Relaxed structures: MgNiO2

The Mg and Ni atoms of MgNiO2 were arranged in different patterns on the sites that they share. All patterns used one cell of 12 atoms with 6 of these sites, and the atoms and the lattice relaxed.

MgNiO2 (R-3m), spin-polarized, relaxed in PBE (VASP):
{"group": "R-3m", "cell": {"a": 3.012, "c": 14.424}, "sites": [["Mg", "3a", 0, 0, 0], ["Ni", "3b", 0, 0, 0.5], ["O", "6c", 0, 0, 0.2509]]}
